Relaxed structures: Hf2TaS5Se

One point defect at a time was put into Hf2TaS5Se: S vacancy (site 2 of 5); S vacancy (site 5 of 5); Ta-on-Hf antisite (site 2 of 2). The perfect cell has 36 atoms. Its lattice was held, and the atoms relaxed.

A neutral S vacancy (site 2 of 5) in Hf2TaS5Se (P3m1), 36-atom cell, relaxed in PBE+D3(BJ) (VASP):
{"group": "P3m1", "cell": {"a": 7.053, "c": 17.45}, "sites": [["Hf", "1b", "1/3", "2/3", 0.3294], ["Hf", "1b", "1/3", "2/3", 0.9998], ["Hf", "3d", 0.3334, 0.1667, 0.3312], ["Hf", "3d", 0.3342, 0.1671, 0.9985], ["S", "1a", 0, 0, 0.4169], ["S", "1a", 0, 0, 0.756], ["S", "1c", "2/3", "1/3", 0.2461], ["S", "1c", "2/3", "1/3", 0.9145], ["S", "3d", 0, 0.5, 0.7562], ["S", "3d", 0.0014, 0.5007, 0.4163], ["S", "3d", 0.1657, 0.3314, 0.2453], ["S", "3d", 0.1666, 0.3331, 0.9148], ["S", "3d", 0.5012, 0.0023, 0.0849], ["Se", "1c", "2/3", "1/3", 0.5792], ["Se", "3d", 0.1668, 0.3335, 0.5791], ["Ta", "1b", "1/3", "2/3", 0.6737], ["Ta", "3d", 0.3331, 0.1665, 0.6736]]}

A neutral S vacancy (site 5 of 5) in Hf2TaS5Se (P3m1), 36-atom cell, relaxed in PBE+D3(BJ) (VASP):
{"group": "P3m1", "cell": {"a": 7.053, "c": 17.45}, "sites": [["Hf", "1b", "1/3", "2/3", 0.0001], ["Hf", "1b", "1/3", "2/3", 0.3297], ["Hf", "3d", 0.3332, 0.1666, 0.3313], ["Hf", "3d", 0.3334, 0.1667, 0.0007], ["S", "1a", 0, 0, 0.0858], ["S", "1a", 0, 0, 0.4171], ["S", "1c", "2/3", "1/3", 0.2464], ["S", "1c", "2/3", "1/3", 0.9154], ["S", "3d", 0.0005, 0.5003, 0.0856], ["S", "3d", 0.0013, 0.5007, 0.7601], ["S", "3d", 0.0021, 0.5011, 0.4164], ["S", "3d", 0.1661, 0.3322, 0.2459], ["S", "3d", 0.1663, 0.3326, 0.9151], ["Se", "1c", "2/3", "1/3", 0.5595], ["Se", "3d", 0.1618, 0.3237, 0.5883], ["Ta", "1b", "1/3", "2/3", 0.6742], ["Ta", "3d", 0.3987, 0.1993, 0.6685]]}

A neutral Ta-on-Hf antisite (site 2 of 2) in Hf2TaS5Se (P3m1), 36-atom cell, relaxed in PBE+D3(BJ) (VASP):
{"group": "P3m1", "cell": {"a": 7.053, "c": 17.45}, "sites": [["Hf", "1a", 0, 0, 0.9995], ["Hf", "3d", 0, 0.5, 0.9998], ["Hf", "3d", 0.0001, 0.5, 0.3314], ["S", "1b", "1/3", "2/3", 0.2462], ["S", "1b", "1/3", "2/3", 0.9144], ["S", "1c", "2/3", "1/3", 0.0851], ["S", "1c", "2/3", "1/3", 0.4171], ["S", "1c", "2/3", "1/3", 0.7552], ["S", "3d", 0.1628, 0.3257, 0.4165], ["S", "3d", 0.1665, 0.3331, 0.0848], ["S", "3d", 0.1668, 0.3336, 0.7552], ["S", "3d", 0.3254, 0.1627, 0.2468], ["S", "3d", 0.3336, 0.1668, 0.9143], ["Se", "1b", "1/3", "2/3", 0.5782], ["Se", "3d", 0.333, 0.1665, 0.5784], ["Ta", "1a", 0, 0, 0.3315], ["Ta", "1a", 0, 0, 0.6731], ["Ta", "3d", 0.5001, 0.0002, 0.6728]]}
